Relaxed structures: Ga2AlBP4

Biaxial strain was applied to Ga2AlBP4 in the (001) plane. Positive strain is tensile. Indices refer to the conventional cell of the ordered crystal (Pm). The atoms and the rest of the lattice relaxed, so that the only stress is the imposed one.

Ga2AlBP4 (Pm), -1.5% biaxial strain in the (001) plane, relaxed in PBEsol (VASP):
{"group": "Pm", "cell": {"a": 6.009, "b": 3.599, "c": 6.45, "beta": 90.12}, "sites": [["Al", "1a", 0.9998, 0, 0.6783], ["B", "1b", 0.4999, 0.5, 0.8371], ["Ga", "1a", 0.4985, 0, 0.3335], ["Ga", "1b", 0.9974, 0.5, 0.1522], ["P", "1a", 0.1134, 0, 0.3387], ["P", "1a", 0.6072, 0, 0.697], ["P", "1b", 0.1707, 0.5, 0.8349], ["P", "1b", 0.613, 0.5, 0.1283]]}

Ga2AlBP4 (Pm), -3% biaxial strain in the (001) plane, relaxed in PBEsol (VASP):
{"group": "Pm", "cell": {"a": 5.917, "b": 3.544, "c": 6.508, "beta": 90.09}, "sites": [["Al", "1a", 0.9999, 0, 0.6774], ["B", "1b", 0.5008, 0.5, 0.836], ["Ga", "1a", 0.5004, 0, 0.3338], ["Ga", "1b", 0.9983, 0.5, 0.1522], ["P", "1a", 0.1125, 0, 0.3413], ["P", "1a", 0.6062, 0, 0.6959], ["P", "1b", 0.1695, 0.5, 0.8378], ["P", "1b", 0.6123, 0.5, 0.1256]]}

Ga2AlBP4 (Pm), -4.5% biaxial strain in the (001) plane, relaxed in PBEsol (VASP):
{"group": "Pm", "cell": {"a": 5.826, "b": 3.489, "c": 6.576, "beta": 90.09}, "sites": [["Al", "1a", 0.0003, 0, 0.6762], ["B", "1b", 0.5016, 0.5, 0.8352], ["Ga", "1a", 0.5027, 0, 0.3343], ["Ga", "1b", 0.9994, 0.5, 0.1519], ["P", "1a", 0.1114, 0, 0.3439], ["P", "1a", 0.6049, 0, 0.695], ["P", "1b", 0.1681, 0.5, 0.8408], ["P", "1b", 0.6115, 0.5, 0.1226]]}

Ga2AlBP4 (Pm), -4.5% biaxial strain in the (001) plane, other dimensions held, relaxed in PBEsol (VASP):
{"group": "Pm", "cell": {"a": 5.826, "b": 3.489, "c": 6.396, "beta": 90.14}, "sites": [["Al", "1a", 0.9981, 0, 0.6775], ["B", "1b", 0.5017, 0.5, 0.8348], ["Ga", "1a", 0.502, 0, 0.3356], ["Ga", "1b", 0.998, 0.5, 0.1514], ["P", "1a", 0.113, 0, 0.3418], ["P", "1a", 0.6053, 0, 0.6961], ["P", "1b", 0.1701, 0.5, 0.8372], ["P", "1b", 0.6119, 0.5, 0.1256]]}
